Relaxed structures: LuHCl

In LuHCl, every Cl atom was replaced by Br or I. Each began in the structure of LuHCl, and the atoms and the lattice relaxed within its symmetry.

LuHCl (R-3m), relaxed in BEEF-vdW (VASP):
{"group": "R-3m", "cell": {"a": 3.673, "c": 27.914}, "sites": [["Cl", "6c", 0, 0, 0.3923], ["H", "6c", 0, 0, 0.1962], ["Lu", "6c", 0, 0, 0.1199]]}

LuHCl (R-3m), relaxed in HSE06+D3(BJ) (our DFT code):
{"group": "R-3m", "cell": {"a": 3.604, "c": 26.386}, "sites": [["Cl", "6c", 0, 0, 0.3877], ["H", "6c", 0, 0, 0.1977], ["Lu", "6c", 0, 0, 0.1177]]}

LuHBr (R-3m), relaxed in rVV10 (our DFT code):
{"group": "R-3m", "cell": {"a": 3.728, "c": 28.464}, "sites": [["Br", "6c", 0, 0, 0.3886], ["H", "6c", 0, 0, 0.1961], ["Lu", "6c", 0, 0, 0.1211]]}

LuHBr (R-3m), relaxed in BEEF-vdW (VASP):
{"group": "R-3m", "cell": {"a": 3.751, "c": 29.703}, "sites": [["Br", "6c", 0, 0, 0.3936], ["H", "6c", 0, 0, 0.195], ["Lu", "6c", 0, 0, 0.1234]]}

LuHBr (R-3m), relaxed in HSE06+D3(BJ) (our DFT code):
{"group": "R-3m", "cell": {"a": 3.667, "c": 27.895}, "sites": [["Br", "6c", 0, 0, 0.3883], ["H", "6c", 0, 0, 0.1966], ["Lu", "6c", 0, 0, 0.1209]]}

LuHI (R-3m), relaxed in rVV10 (our DFT code):
{"group": "R-3m", "cell": {"a": 3.872, "c": 30.573}, "sites": [["H", "6c", 0, 0, 0.1949], ["I", "6c", 0, 0, 0.3904], ["Lu", "6c", 0, 0, 0.1253]]}

LuHI (R-3m), relaxed in BEEF-vdW (VASP):
{"group": "R-3m", "cell": {"a": 3.893, "c": 31.966}, "sites": [["H", "6c", 0, 0, 0.1937], ["I", "6c", 0, 0, 0.3954], ["Lu", "6c", 0, 0, 0.1272]]}

LuHI (R-3m), relaxed in HSE06+D3(BJ) (our DFT code):
{"group": "R-3m", "cell": {"a": 3.79, "c": 29.791}, "sites": [["H", "6c", 0, 0, 0.1956], ["I", "6c", 0, 0, 0.3893], ["Lu", "6c", 0, 0, 0.1246]]}

LuHBr (R-3m), held on the lattice of LuHCl, relaxed in r2SCAN+D3(BJ) (our DFT code):
{"group": "R-3m", "cell": {"a": 3.607, "c": 26.884}, "sites": [["Br", "6c", 0, 0, 0.3852], ["H", "6c", 0, 0, 0.1971], ["Lu", "6c", 0, 0, 0.1196]]}

LuHBr (R-3m), held on the lattice of LuHCl, relaxed in rVV10 (our DFT code):
{"group": "R-3m", "cell": {"a": 3.649, "c": 26.849}, "sites": [["Br", "6c", 0, 0, 0.3838], ["H", "6c", 0, 0, 0.1976], ["Lu", "6c", 0, 0, 0.1192]]}

LuHBr (R-3m), held on the lattice of LuHCl, relaxed in BEEF-vdW (VASP):
{"group": "R-3m", "cell": {"a": 3.673, "c": 27.93}, "sites": [["Br", "6c", 0, 0, 0.3875], ["H", "6c", 0, 0, 0.1966], ["Lu", "6c", 0, 0, 0.1209]]}

LuHBr (R-3m), held on the lattice of LuHCl, relaxed in HSE06+D3(BJ) (our DFT code):
{"group": "R-3m", "cell": {"a": 3.604, "c": 26.388}, "sites": [["Br", "6c", 0, 0, 0.3839], ["H", "6c", 0, 0, 0.1982], ["Lu", "6c", 0, 0, 0.1192]]}
